Relaxed structures: NbCo2

In NbCo2 at 4.5 GPa, every Co atom was replaced by Rh or Ag. Each began in the structure of NbCo2, and the atoms and the lattice relaxed at 4.5 GPa within its symmetry.

NbRh2 (P6422), at 4.5 GPa, relaxed in PBE (Quantum ESPRESSO):
{"group": "P6_422", "cell": {"a": 4.829, "c": 6.777}, "sites": [["Nb", "3d", 0, 0.5, "5/6"], ["Rh", "6j", 0.1705, 0.341, 0.5]]}

NbAg2 (P6422), at 4.5 GPa, relaxed in PBE (Quantum ESPRESSO):
{"group": "P6_422", "cell": {"a": 4.93, "c": 7.45}, "sites": [["Ag", "6j", 0.1633, 0.3266, 0.5], ["Nb", "3d", 0, 0.5, "5/6"]]}
